Relaxed structures: Sr2CrO4Cl

One point defect at a time was put into Sr2CrO4Cl: O vacancy (site 2 of 2); C interstitial. The perfect cell has 32 atoms. Its lattice was held, and the atoms relaxed.

Sr2CrO4Cl (Pbcm), spin-polarized, relaxed in r2SCAN:
{"group": "Pbcm", "cell": {"a": 6.514, "b": 7.472, "c": 11.428}, "sites": [["Cl", "4d", 0.0227, 0.172, 0.75], ["Cr", "4c", 0.3762, 0.25, 0], ["O", "8e", 0.2176, 0.0773, 0.0325], ["O", "8e", 0.4649, 0.7317, 0.6178], ["Sr", "4c", 0.1216, 0.75, 0], ["Sr", "4d", 0.3651, 0.0341, 0.25]]}

A neutral O vacancy (site 2 of 2) in Sr2CrO4Cl (Pbcm), 32-atom cell, spin-polarized, relaxed in r2SCAN:
31
Lattice="6.5143 0 0 0 7.4724 0 0 0 11.4279" pbc="T T T"
O 5.042 4.323 0.349
O 1.364 0.577 0.392
O 3.463 1.961 1.34
O 2.987 5.779 1.303
Sr 4.015 3.989 2.729
Sr 2.385 0.229 2.88
Cl 0.071 2.44 2.897
Cl 6.362 6.056 2.951
O 3.07 5.697 4.279
O 3.558 2.132 4.387
O 1.525 0.6 5.317
Sr 5.776 1.726 5.72
Cr 2.492 1.945 5.71
Cr 4.032 5.728 5.732
Sr 0.918 5.679 5.802
O 1.368 3.168 6.082
O 5.276 6.886 6.124
O 3.531 1.797 7.054
O 3.021 5.468 7.132
Cl 0.223 1.218 8.588
Sr 2.39 3.511 8.58
Cl 6.267 4.87 8.562
Sr 4.152 7.224 8.55
O 3.456 1.717 10.08
O 2.982 5.505 10.065
O 5.088 6.905 11.034
O 1.408 3.164 11.086
Cr 2.417 1.842 11.423
Sr 5.696 1.883 11.405
Sr 0.756 5.609 11.41
Cr 4.029 5.631 11.394

A neutral O vacancy (site 2 of 2) in Sr2CrO4Cl (Pbcm), 32-atom cell, spin-polarized, relaxed in PBEsol:
31
Lattice="6.4689 0 0 0 7.4335 0 0 0 11.3349" pbc="T T T"
O 1.34 0.561 0.394
O 5.022 4.289 0.355
O 3.434 1.961 1.337
O 2.962 5.752 1.308
Sr 4.003 3.963 2.7
Sr 2.343 0.247 2.847
Cl 0.044 2.381 2.87
Cl 6.346 5.969 2.952
O 3.061 5.68 4.241
O 3.535 2.125 4.337
O 1.497 0.582 5.265
Sr 5.732 1.733 5.673
Cr 2.468 1.93 5.663
Cr 4.009 5.735 5.675
Sr 0.917 5.644 5.757
O 1.348 3.163 6.04
O 5.253 6.855 6.082
O 3.51 1.767 7.008
O 3.025 5.429 7.065
Cl 0.177 1.265 8.514
Sr 2.362 3.474 8.51
Cl 6.273 4.908 8.488
Sr 4.136 7.186 8.498
O 3.429 1.694 9.985
O 2.964 5.46 9.97
O 5.063 6.876 10.943
O 1.381 3.153 10.984
Cr 2.39 1.832 11.328
Sr 5.649 1.87 11.312
Sr 0.753 5.576 11.32
Cr 4.005 5.598 11.304

A neutral C interstitial in Sr2CrO4Cl (Pbcm), 32-atom cell, spin-polarized, relaxed in r2SCAN:
33
Lattice="6.5143 0 0 0 7.4724 0 0 0 11.4279" pbc="T T T"
Cr 3.983 5.694 0.033
O 4.986 4.314 0.384
O 1.731 0.674 0.692
C 2.743 1.529 0.79
O 2.918 5.744 1.396
O 3.545 1.675 1.715
Cl 0.177 2.495 2.756
Sr 4.128 4.047 2.883
Cl 6.253 6.225 2.869
Sr 2.287 0.08 3.139
O 3.445 2.037 4.371
O 2.973 5.662 4.379
O 5.103 4.324 5.345
O 1.421 0.6 5.429
Sr 5.736 1.911 5.616
Cr 4.087 5.656 5.694
Cr 2.471 1.908 5.756
Sr 0.772 5.615 5.767
O 5.14 6.967 6.039
O 1.422 3.191 6.159
O 3.598 1.812 7.014
O 3.012 5.656 7.045
Sr 2.571 3.783 8.402
Cl 6.156 4.821 8.523
Sr 4.251 7.227 8.505
Cl 0.588 0.826 8.783
O 3.601 1.863 9.693
O 2.929 5.657 10.078
Cr 2.103 1.727 10.523
O 1.238 3.175 10.637
O 5.086 6.993 11.112
Sr 5.502 2.001 11.322
Sr 0.712 5.538 11.424

A neutral C interstitial in Sr2CrO4Cl (Pbcm), 32-atom cell, spin-polarized, relaxed in PBEsol:
33
Lattice="6.4689 0 0 0 7.4335 0 0 0 11.3349" pbc="T T T"
Cr 3.971 5.666 0.029
O 4.957 4.293 0.379
O 1.638 0.692 0.734
C 2.707 1.48 0.763
O 2.915 5.729 1.38
O 3.515 1.664 1.692
Cl 0.134 2.479 2.767
Cl 6.242 6.127 2.841
Sr 4.093 4.014 2.86
Sr 2.252 0.108 3.121
O 3.418 2.038 4.33
O 2.941 5.633 4.334
O 5.066 4.303 5.298
O 1.391 0.593 5.383
Sr 5.692 1.906 5.576
Cr 4.052 5.628 5.644
Cr 2.445 1.902 5.716
Sr 0.763 5.587 5.721
O 5.106 6.932 5.988
O 1.394 3.186 6.128
O 3.584 1.803 6.965
O 2.987 5.633 6.995
Sr 2.54 3.752 8.338
Sr 4.243 7.199 8.427
Cl 6.148 4.839 8.462
Cl 0.572 0.846 8.683
O 3.619 1.864 9.593
O 2.922 5.639 9.996
Cr 2.105 1.695 10.405
O 1.233 3.153 10.565
O 5.078 6.94 11.011
Sr 5.478 1.976 11.24
Sr 0.722 5.497 11.328
